Relaxed structures: K2SnCl6

Biaxial strain was applied to K2SnCl6 in the (010) plane. Positive strain is tensile. The atoms and the rest of the lattice relaxed, so that the only stress is the imposed one.

K2SnCl6 (P21/c), relaxed in r2SCAN (VASP):
{"group": "P2_1/c", "cell": {"a": 7.063, "b": 7.217, "c": 12.188, "beta": 124.9}, "sites": [["Cl", "4e", 0.1794, 0.5041, 0.741], ["Cl", "4e", 0.2246, 0.2227, 0.5278], ["Cl", "4e", 0.3114, 0.6975, 0.5329], ["K", "4e", 0.2656, 0.5545, 0.251], ["Sn", "2a", 0, 0, 0]]}

K2SnCl6 (P21/c), +0.8% biaxial strain in the (010) plane, relaxed in r2SCAN (VASP):
{"group": "P2_1/c", "cell": {"a": 7.123, "b": 7.137, "c": 12.295, "beta": 124.91}, "sites": [["Cl", "4e", 0.1774, 0.5018, 0.7391], ["Cl", "4e", 0.2232, 0.2209, 0.5267], ["Cl", "4e", 0.3093, 0.7001, 0.5336], ["K", "4e", 0.265, 0.5512, 0.2526], ["Sn", "2a", 0, 0, 0]]}

K2SnCl6 (P21/c), +0.8% biaxial strain in the (010) plane, relaxed in PBEsol (VASP):
{"group": "P2_1/c", "cell": {"a": 7.097, "b": 7.153, "c": 12.215, "beta": 125.03}, "sites": [["Cl", "4e", 0.175, 0.5039, 0.7404], ["Cl", "4e", 0.2242, 0.2206, 0.5289], ["Cl", "4e", 0.3124, 0.6986, 0.5355], ["K", "4e", 0.2655, 0.5552, 0.2525], ["Sn", "2a", 0, 0, 0]]}

K2SnCl6 (P21/c), +1.6% biaxial strain in the (010) plane, relaxed in r2SCAN (VASP):
{"group": "P2_1/c", "cell": {"a": 7.179, "b": 7.074, "c": 12.393, "beta": 124.91}, "sites": [["Cl", "4e", 0.1757, 0.5, 0.7376], ["Cl", "4e", 0.2218, 0.2193, 0.5257], ["Cl", "4e", 0.3075, 0.702, 0.5341], ["K", "4e", 0.264, 0.5478, 0.2536], ["Sn", "2a", 0, 0, 0]]}

K2SnCl6 (P21/c), +1.6% biaxial strain in the (010) plane, relaxed in PBEsol (VASP):
{"group": "P2_1/c", "cell": {"a": 7.153, "b": 7.086, "c": 12.312, "beta": 125.03}, "sites": [["Cl", "4e", 0.1724, 0.5018, 0.7386], ["Cl", "4e", 0.2225, 0.2186, 0.5281], ["Cl", "4e", 0.3111, 0.7004, 0.5366], ["K", "4e", 0.2652, 0.5529, 0.2537], ["Sn", "2a", 0, 0, 0]]}

K2SnCl6 (P21/c), +2.4% biaxial strain in the (010) plane, relaxed in r2SCAN (VASP):
{"group": "P2_1/c", "cell": {"a": 7.236, "b": 7.026, "c": 12.49, "beta": 124.91}, "sites": [["Cl", "4e", 0.1729, 0.0019, 0.2358], ["Cl", "4e", 0.219, 0.2172, 0.525], ["Cl", "4e", 0.3071, 0.7023, 0.5354], ["K", "4e", 0.2635, 0.5465, 0.2545], ["Sn", "2a", 0, 0, 0]]}

K2SnCl6 (P21/c), +2.4% biaxial strain in the (010) plane, relaxed in PBEsol (VASP):
{"group": "P2_1/c", "cell": {"a": 7.21, "b": 7.029, "c": 12.409, "beta": 125.03}, "sites": [["Cl", "4e", 0.1696, 0.0002, 0.2368], ["Cl", "4e", 0.2201, 0.2164, 0.5273], ["Cl", "4e", 0.3104, 0.7014, 0.5379], ["K", "4e", 0.2646, 0.5511, 0.2546], ["Sn", "2a", 0, 0, 0]]}

K2SnCl6 (P21/c), +2.4% biaxial strain in the (010) plane, other dimensions held, relaxed in r2SCAN (VASP):
{"group": "P2_1/c", "cell": {"a": 7.236, "b": 7.201, "c": 12.49, "beta": 124.91}, "sites": [["Cl", "4e", 0.1679, 0.5029, 0.7351], ["Cl", "4e", 0.219, 0.2211, 0.5289], ["Cl", "4e", 0.3098, 0.6957, 0.5367], ["K", "4e", 0.266, 0.5552, 0.2532], ["Sn", "2a", 0, 0, 0]]}

K2SnCl6 (P21/c), +2.4% biaxial strain in the (010) plane, other dimensions held, relaxed in PBEsol (VASP):
{"group": "P2_1/c", "cell": {"a": 7.21, "b": 7.228, "c": 12.409, "beta": 125.03}, "sites": [["Cl", "4e", 0.1624, 0.5059, 0.7358], ["Cl", "4e", 0.2197, 0.2207, 0.5324], ["Cl", "4e", 0.3143, 0.693, 0.5399], ["K", "4e", 0.2674, 0.561, 0.2533], ["Sn", "2a", 0, 0, 0]]}
